BaFePdP2 (F222)

BaFePdP2 was built from BaFeNiP2 (I-4m2) by replacing Ni by Pd.

The DFT code relaxed the cell in PBEsol, with the DFT code's soft PAW datasets, plane waves to 420 eV, Gaussian smearing of 0.1 eV. A copy was also relaxed with the hybrid HSE06 and the machine-learned potential MACE-MPA-0.

Computing times, on virtual CPUs of a shared AMD EPYC server
Method | k-points | One run
PBEsol | 6×6×6 | 3.6 min on 1 CPU
r2SCAN | 6×6×6 | 3.4 min on 1 CPU
HSE06 | 6×6×6 | 2.2 min on 12 CPUs
MACE-MPA-0 | n/a | under 1 s on 1 CPU
PBEsol+DMFT (w2dynamics) | 10×10×10 | not given
One run is the wall time to compute the 10-atom cell from scratch, at fixed geometry with those k-points, plus any analysis of its bands, orbitals and charges, which differs between methods. DMFT's k-points and times are for primitive cells, which can have fewer atoms, and one run covers its bands and all the iterations of its loop.

To within 0.02 Å, the relaxed crystal has the higher symmetry I-4m2. In a test of crystals so near a higher symmetry, about one in twenty had stopped over 1 meV per atom short of its minimum. The formation energy's elemental references include orthorhombic P. HSE06 tends to make a metal's bands too wide and its moments too large, so a GGA is often nearer to measurement. The density of states is a broadened average over interpolated bands, and can be 20% or more from the value at the Fermi level itself. Bulk BaFePdP2 was computed with one antiparallel order, which can lower its symmetry. At its relaxed geometry under PBEsol, the parallel order ends about 85 meV per magnetic atom higher, and no other order was tried.

Property | PBEsol | HSE06 | MACE-MPA-0
Formation energy (eV/atom) | −0.813 | −0.826 | −0.725
Volume per atom (Å³) | 19.02 | 20.38 | 19.99
Bulk modulus (GPa) | 77 | n/a | 71
Density of states within 0.4 eV of E_F (states/eV per atom) | 0.61 | 0.36 | n/a

It has no band gap in PBEsol. It has none in HSE06 either. Dynamical mean-field theory (PBEsol+DMFT in w2dynamics; U = 6.6 eV and J = 0.82 eV on Fe d; U = 5.1 eV and J = 0.7 eV on Pd d; a static U of 2 eV on P p) describes the paramagnet at 600 K. Such results depend on U and J, and some true Mott insulators stay metals. The paramagnet is a metal whose quasiparticles are damped, so its mass enhancement is rough. It has a mass enhancement of 2.3 and unscreened d moments of up to 1.2 μB.

At 0 K, PBEsol finds no imaginary vibration at the zone centre.

The crystal is orthorhombic (F222). Its 10-atom cell in JSON:
{"lattice_angstrom": [[3.9538, 3.9538, 0.0], [-3.9497, 3.9497, 0.0], [1.9748, -1.9748, 6.0902]], "species": ["P", "P", "P", "P", "Fe", "Fe", "Pd", "Pd", "Ba", "Ba"], "fractional": [[0.5, 0.8491, 0.6983], [0.5, 0.1509, 0.3017], [0.0, 0.3491, 0.6983], [0.0, 0.6509, 0.3017], [0.75, 0.5, 0.5], [0.25, 0.0, 0.5], [0.25, 0.5, 0.5], [0.75, 0.0, 0.5], [0.0, 0.0, 0.0], [0.5, 0.5, 0.0]]}